CsInCl2 (C2/c)

CsInCl2 was derived from CsInBr2 (C2/c) by replacing Br by Cl.

Method
Structure relaxed by r2SCAN in our DFT code. Also run on that structure: the hybrid HSE06 (VASP). Relaxed separately: PBEsol (our DFT code) and the machine-learned potential PET-OMat-S.

Computing times, on virtual CPUs of a shared AMD EPYC server
Method | k-points | One run
r2SCAN (our DFT code) | 4×4×4 | 55 s on 1 CPU
PBEsol (our DFT code) | 4×4×4 | 28 s on 1 CPU
rSCAN (VASP) | 4×4×4 | not given
HISS (our DFT code) | 2×2×2 | 49 s on 1 CPU
HSE06 (VASP) | 2×2×2 | not given
PET-OMat-S | n/a | under 1 s on 1 CPU
One run is the wall time to compute the 8-atom cell from scratch, at fixed geometry with those k-points, plus any analysis of its bands, orbitals and charges, which differs between methods.

Properties
Band gap (eV): r2SCAN gives 2.80, HSE06 gives 3.23, PBEsol gives 2.35
Formation energy (eV/atom): r2SCAN gives −1.616, PBEsol gives −1.407, PET-OMat-S gives −1.550
Volume per atom (Å³): r2SCAN gives 37.09, PBEsol gives 35.57, PET-OMat-S gives 40.69
Mean static permittivity: r2SCAN gives 11.2, PBEsol gives 11.5
Bulk modulus (GPa): PET-OMat-S gives 8
Harmonic-mean electron mass (m_e): r2SCAN gives 0.659, PBEsol gives 0.704
Harmonic-mean hole mass (m_e): r2SCAN gives 1.19, PBEsol gives 0.98
Long-wavelength refractive index: r2SCAN gives 1.80, PBEsol gives 1.90

In r2SCAN the gap is direct; the valence edge is mainly In s and Cl p; the conduction edge is mainly In p. LDA in the program VASP disagrees on the volume per atom, giving 32.05 Å³. MS-B86bl in the program VASP has no result, as it relaxes the parent to another structure.

Stability
At 0 K, r2SCAN finds no imaginary vibration at the zone centre, though PBEsol finds almost no stiffness against one strain.

Structure
Monoclinic, C2/c (No. 15), with a = 10.057 Å, b = 9.237 Å, c = 7.714 Å, β = 124.1°
Cl 8f (0.3081, 0.061, 0.264)
In 4e (0, 0.358, 1/4)
Cs 4e (0, 0.131, 3/4)

Cs has 6 Cl at 3.46 to 3.52 Å; In has 4 Cl at 2.74 to 3.20 Å.